Relaxed structures: ZnSnAsSb

In ZnSnAsSb, one Zn atom in 10 was replaced by Ag or Cd. All runs used one cell of 40 atoms, in which the atoms and the lattice relaxed.

ZnSnAsSb (started in I212121), relaxed in TPSSh (VASP):
{"group": "C2", "cell": {"a": 8.583, "b": 12.293, "c": 6.06, "beta": 134.9}, "sites": [["As", "4c", 0.2499, 0.5, 0.9823], ["Sb", "4c", 0.2175, 0.75, 0.4674], ["Sn", "2a", 0, 0.3807, 0], ["Sn", "2b", 0, 0.1191, 0.5], ["Zn", "2a", 0, 0.8878, 0], ["Zn", "2b", 0, 0.6122, 0.5]]}

Ag substituting for Zn in ZnSnAsSb (I212121), 1 in 10, relaxed in r2SCAN (our DFT code):
{"group": "C2", "cell": {"a": 19.244, "b": 12.254, "c": 13.603, "beta": 134.85}, "sites": [["Ag", "2b", 0, 0.0938, 0.5], ["As", "4c", 0.0397, 0.6985, 0.8936], ["As", "4c", 0.0582, 0.2007, 0.9038], ["As", "4c", 0.1486, 0.204, 0.7043], ["As", "4c", 0.157, 0.6991, 0.7037], ["As", "4c", 0.2444, 0.6985, 0.4973], ["Sb", "4c", 0.0438, 0.4486, 0.3813], ["Sb", "4c", 0.0572, 0.9468, 0.4208], ["Sb", "4c", 0.1426, 0.9518, 0.1794], ["Sb", "4c", 0.1571, 0.4486, 0.2199], ["Sb", "4c", 0.2454, 0.4513, 0.9848], ["Sn", "2a", 0, 0.3188, 0], ["Sn", "2b", 0, 0.5801, 0.5], ["Sn", "4c", 0.0979, 0.0796, 0.2994], ["Sn", "4c", 0.0982, 0.8179, 0.799], ["Sn", "4c", 0.1979, 0.5831, 0.0988], ["Sn", "4c", 0.2019, 0.3202, 0.6026], ["Zn", "2a", 0, 0.8129, 0], ["Zn", "4c", 0.1018, 0.5857, 0.3024], ["Zn", "4c", 0.1026, 0.3151, 0.8031], ["Zn", "4c", 0.2001, 0.0876, 0.0993], ["Zn", "4c", 0.2004, 0.8101, 0.5996]]}

Ag substituting for Zn in ZnSnAsSb (I212121), 1 in 10, relaxed in PBEsol (our DFT code):
{"group": "C2", "cell": {"a": 19.107, "b": 12.218, "c": 13.542, "beta": 134.78}, "sites": [["Ag", "2b", 0, 0.094, 0.5], ["As", "4c", 0.0389, 0.6983, 0.8934], ["As", "4c", 0.0591, 0.2009, 0.9043], ["As", "4c", 0.1467, 0.2036, 0.7029], ["As", "4c", 0.1578, 0.6988, 0.7041], ["As", "4c", 0.243, 0.6988, 0.4964], ["Sb", "4c", 0.0433, 0.4486, 0.3796], ["Sb", "4c", 0.0575, 0.9469, 0.4227], ["Sb", "4c", 0.142, 0.9517, 0.178], ["Sb", "4c", 0.1578, 0.4488, 0.2216], ["Sb", "4c", 0.2453, 0.4512, 0.9835], ["Sn", "2a", 0, 0.3193, 0], ["Sn", "2b", 0, 0.5797, 0.5], ["Sn", "4c", 0.0981, 0.08, 0.2999], ["Sn", "4c", 0.0982, 0.8176, 0.7992], ["Sn", "4c", 0.1983, 0.5829, 0.0991], ["Sn", "4c", 0.2016, 0.3203, 0.6022], ["Zn", "2a", 0, 0.8122, 0], ["Zn", "4c", 0.1018, 0.5863, 0.3023], ["Zn", "4c", 0.1025, 0.3148, 0.8031], ["Zn", "4c", 0.1998, 0.0885, 0.0992], ["Zn", "4c", 0.2007, 0.8093, 0.6006]]}

Ag substituting for Zn in ZnSnAsSb (I212121), 1 in 10, relaxed in HSE06 (our DFT code):
{"group": "C2", "cell": {"a": 19.28, "b": 12.209, "c": 13.596, "beta": 134.78}, "sites": [["Ag", "2a", 0, 0.8052, 0], ["As", "4c", 0.0417, 0.2015, 0.689], ["As", "4c", 0.056, 0.6998, 0.7094], ["As", "4c", 0.1507, 0.6966, 0.096], ["As", "4c", 0.1545, 0.2006, 0.1068], ["As", "4c", 0.2468, 0.2018, 0.4946], ["Sb", "4c", 0.0444, 0.4513, 0.206], ["Sb", "4c", 0.0566, 0.9524, 0.1937], ["Sb", "4c", 0.1435, 0.9479, 0.6063], ["Sb", "4c", 0.1565, 0.4511, 0.5948], ["Sb", "4c", 0.2456, 0.4486, 0.0051], ["Sn", "2a", 0, 0.3209, 0], ["Sn", "2b", 0, 0.5804, 0.5], ["Sn", "4c", 0.0978, 0.0806, 0.897], ["Sn", "4c", 0.0979, 0.822, 0.3967], ["Sn", "4c", 0.1977, 0.3177, 0.7969], ["Sn", "4c", 0.2019, 0.5792, 0.301], ["Zn", "2b", 0, 0.087, 0.5], ["Zn", "4c", 0.1019, 0.3146, 0.4011], ["Zn", "4c", 0.1027, 0.5855, 0.9025], ["Zn", "4c", 0.2001, 0.0896, 0.3014], ["Zn", "4c", 0.2007, 0.8125, 0.8019]]}

Cd substituting for Zn in ZnSnAsSb (I212121), 1 in 10, relaxed in r2SCAN (our DFT code):
{"group": "C2", "cell": {"a": 19.292, "b": 12.31, "c": 13.654, "beta": 134.91}, "sites": [["As", "4c", 0.0406, 0.6989, 0.8945], ["As", "4c", 0.0586, 0.2007, 0.9049], ["As", "4c", 0.1515, 0.2075, 0.708], ["As", "4c", 0.1572, 0.6992, 0.7038], ["As", "4c", 0.2445, 0.6979, 0.4978], ["Cd", "2b", 0, 0.0892, 0.5], ["Sb", "4c", 0.0438, 0.4496, 0.3816], ["Sb", "4c", 0.0589, 0.9425, 0.4154], ["Sb", "4c", 0.1429, 0.9513, 0.1792], ["Sb", "4c", 0.1562, 0.4491, 0.2195], ["Sb", "4c", 0.2447, 0.4521, 0.9842], ["Sn", "2a", 0, 0.319, 0], ["Sn", "2b", 0, 0.5809, 0.5], ["Sn", "4c", 0.0981, 0.0809, 0.2969], ["Sn", "4c", 0.1007, 0.8169, 0.8019], ["Sn", "4c", 0.1971, 0.5818, 0.0985], ["Sn", "4c", 0.2021, 0.3212, 0.601], ["Zn", "2a", 0, 0.8129, 0], ["Zn", "4c", 0.101, 0.5864, 0.3019], ["Zn", "4c", 0.1017, 0.3162, 0.804], ["Zn", "4c", 0.2005, 0.0876, 0.0999], ["Zn", "4c", 0.2026, 0.8093, 0.6021]]}

Cd substituting for Zn in ZnSnAsSb (I212121), 1 in 10, relaxed in PBEsol (our DFT code):
{"group": "C2", "cell": {"a": 19.156, "b": 12.279, "c": 13.567, "beta": 134.88}, "sites": [["As", "4c", 0.04, 0.2008, 0.6856], ["As", "4c", 0.0592, 0.6992, 0.7133], ["As", "4c", 0.1505, 0.6923, 0.0938], ["As", "4c", 0.1579, 0.2008, 0.1117], ["As", "4c", 0.2439, 0.202, 0.4902], ["Cd", "2a", 0, 0.8108, 0], ["Sb", "4c", 0.0426, 0.4499, 0.2065], ["Sb", "4c", 0.0603, 0.9573, 0.2022], ["Sb", "4c", 0.1416, 0.9483, 0.6069], ["Sb", "4c", 0.1574, 0.4505, 0.5925], ["Sb", "4c", 0.2436, 0.4476, 0.0057], ["Sn", "2a", 0, 0.3197, 0], ["Sn", "2b", 0, 0.5807, 0.5], ["Sn", "4c", 0.098, 0.8198, 0.3991], ["Sn", "4c", 0.1007, 0.0828, 0.8996], ["Sn", "4c", 0.1973, 0.3187, 0.7959], ["Sn", "4c", 0.2021, 0.5782, 0.3032], ["Zn", "2b", 0, 0.0882, 0.5], ["Zn", "4c", 0.101, 0.3129, 0.4002], ["Zn", "4c", 0.1015, 0.5851, 0.8992], ["Zn", "4c", 0.2004, 0.812, 0.8011], ["Zn", "4c", 0.2029, 0.0922, 0.3032]]}

Cd substituting for Zn in ZnSnAsSb (I212121), 1 in 10, relaxed in TPSSh (VASP):
{"group": "C2", "cell": {"a": 19.236, "b": 12.329, "c": 13.608, "beta": 134.79}, "sites": [["As", "4c", 0.0406, 0.6986, 0.8942], ["As", "4c", 0.0584, 0.2007, 0.9049], ["As", "4c", 0.1519, 0.2072, 0.708], ["As", "4c", 0.1565, 0.6991, 0.7036], ["As", "4c", 0.2453, 0.6977, 0.4984], ["Cd", "2b", 0, 0.0894, 0.5], ["Sb", "4c", 0.0438, 0.4493, 0.3814], ["Sb", "4c", 0.0592, 0.9422, 0.416], ["Sb", "4c", 0.1426, 0.9512, 0.1785], ["Sb", "4c", 0.1564, 0.4488, 0.2201], ["Sb", "4c", 0.2445, 0.4519, 0.9838], ["Sn", "2a", 0, 0.3197, 0], ["Sn", "2b", 0, 0.5809, 0.5], ["Sn", "4c", 0.0977, 0.0809, 0.2965], ["Sn", "4c", 0.1006, 0.8176, 0.8021], ["Sn", "4c", 0.1969, 0.5818, 0.0984], ["Sn", "4c", 0.2023, 0.3219, 0.6011], ["Zn", "2a", 0, 0.8125, 0], ["Zn", "4c", 0.1016, 0.5869, 0.3029], ["Zn", "4c", 0.1016, 0.3161, 0.8037], ["Zn", "4c", 0.2009, 0.0883, 0.1], ["Zn", "4c", 0.2027, 0.8086, 0.6025]]}
